Relaxed structures: WRu6Al5

Films of WRu6Al5 with (010) faces were cut to different thicknesses. Each has the bulk's composition, and bare surfaces. Indices refer to the conventional cell of the ordered crystal (Cmmm). On the cubic axes of the simpler crystal in which Al and W aren't told apart, (010) is of the type {110}. The in-plane lattice was held at the bulk's, and all atoms relaxed.

The (010) surface of WRu6Al5 (Cmmm), 6.3 Å film, relaxed in r2SCAN:
12
Lattice="6.0041 0 0 0 4.2563 0 0 0 17.242" pbc="T T F"
Al 0 0 6.489
Al 3.002 0 6.551
Ru 1.515 2.128 6.554
Ru 4.489 2.128 6.554
Ru 1.499 0 8.621
Ru 4.505 0 8.621
W 0 2.128 8.621
Al 3.002 2.128 8.621
Al 3.002 0 10.691
Ru 1.515 2.128 10.688
Ru 4.489 2.128 10.688
Al 0 0 10.753

The (010) surface of WRu6Al5 (Cmmm), 12.7 Å film, relaxed in r2SCAN:
24
Lattice="6.0041 0 0 0 4.2563 0 0 0 23.5808" pbc="T T F"
Al 0 0 6.487
Al 3.002 0 6.545
Ru 1.51 2.128 6.535
Ru 4.494 2.128 6.535
Ru 1.502 0 8.629
Ru 4.502 0 8.629
W 0 2.128 8.578
Al 3.002 2.128 8.62
Al 0 0 10.745
Al 3.002 0 10.723
Ru 1.505 2.128 10.734
Ru 4.499 2.128 10.734
Ru 1.505 0 12.847
Ru 4.499 0 12.847
Al 0 2.128 12.836
Al 3.002 2.128 12.858
W 0 0 15.003
Al 3.002 0 14.961
Ru 1.502 2.128 14.951
Ru 4.502 2.128 14.951
Ru 1.51 0 17.046
Ru 4.494 0 17.046
Al 3.002 2.128 17.035
Al 0 2.128 17.094

The (010) surface of WRu6Al5 (Cmmm), 19.0 Å film, relaxed in r2SCAN:
36
Lattice="6.0041 0 0 0 4.2563 0 0 0 29.9196" pbc="T T F"
Al 0 0 6.476
Al 3.002 0 6.537
Ru 1.512 2.128 6.525
Ru 4.492 2.128 6.525
Ru 1.501 0 8.619
Ru 4.503 0 8.619
W 0 2.128 8.565
Al 3.002 2.128 8.609
Al 0 0 10.739
Al 3.002 0 10.704
Ru 1.504 2.128 10.723
Ru 4.5 2.128 10.723
Ru 1.51 0 12.84
Ru 4.494 0 12.84
Al 0 2.128 12.831
Al 3.002 2.128 12.848
W 0 0 14.96
Al 3.002 0 14.96
Ru 1.51 2.128 14.96
Ru 4.494 2.128 14.96
Ru 1.51 0 17.08
Ru 4.494 0 17.08
Al 0 2.128 17.088
Al 3.002 2.128 17.071
Al 0 0 19.181
Al 3.002 0 19.216
Ru 1.504 2.128 19.197
Ru 4.5 2.128 19.197
Ru 1.501 0 21.3
Ru 4.503 0 21.3
Al 3.002 2.128 21.31
W 0 2.128 21.355
Al 0 0 23.443
Al 3.002 0 23.382
Ru 1.512 2.128 23.395
Ru 4.492 2.128 23.395
